Orthorhombic In2SbCl from first principles

This crystal was built from In2AsCl (Pmn21; itself made from InS by substitution) by replacing As by Sb.

Structure relaxed by PBEsol in a DFT program. Also run on that structure: the hybrid HSE06. Relaxed separately: the machine-learned potential MACE-MPA-0+D3(BJ) and r2SCAN+D3(BJ).

Computing times, on virtual CPUs of a shared Intel Xeon (Granite Rapids) server
Method | k-points | One run
PBEsol | 6×3×5 | 67 s on 1 CPU
r2SCAN+D3(BJ) | 6×3×5 | 68 s on 1 CPU
HSE06 | 4×2×3 | 4.8 min on 1 CPU
MACE-MPA-0+D3(BJ) | n/a | under 1 s on 1 CPU
One run is the wall time to compute the 8-atom cell from scratch, at fixed geometry with those k-points, plus any analysis of its bands, orbitals and charges, which differs between methods.

The HSE06 k-mesh misses a band edge, which was reached by a step of 0.42 eV along the PBEsol bands.

Property | PBEsol | HSE06 | MACE-MPA-0+D3(BJ) | r2SCAN+D3(BJ)
Band gap (eV) | 0.24 | 0.48 | n/a | 0.22
Formation energy (eV/atom) | −0.379 | n/a | −0.436 | n/a
Volume per atom (Å³) | 28.72 | n/a | 28.77 | 29.06
Bulk modulus (GPa) | 30 | n/a | 39 | n/a
Shear modulus (GPa) | 17 | n/a | 15 | n/a
Debye temperature from elasticity (K) | 189 | n/a | 180 | n/a
Highest TO phonon at Γ (cm⁻¹) | 216 | n/a | 211 | 235

At 0 K, PBEsol finds no imaginary vibration at the zone centre, though r2SCAN+D3(BJ) finds a vibration that is very soft or unstable.

data_In2SbCl
_symmetry_space_group_name_H-M 'Pmn21'
_symmetry_Int_Tables_number 31
_cell_length_a 4.522
_cell_length_b 9.244
_cell_length_c 5.496
_cell_angle_alpha 90
_cell_angle_beta 90
_cell_angle_gamma 90
loop_
_atom_site_label
_atom_site_fract_x
_atom_site_fract_y
_atom_site_fract_z
Cl1 0 0.0138 0.3642
Sb1 0 0.3196 0.8568
In1 0 0.8168 0.7009
In2 0 0.5936 0.0781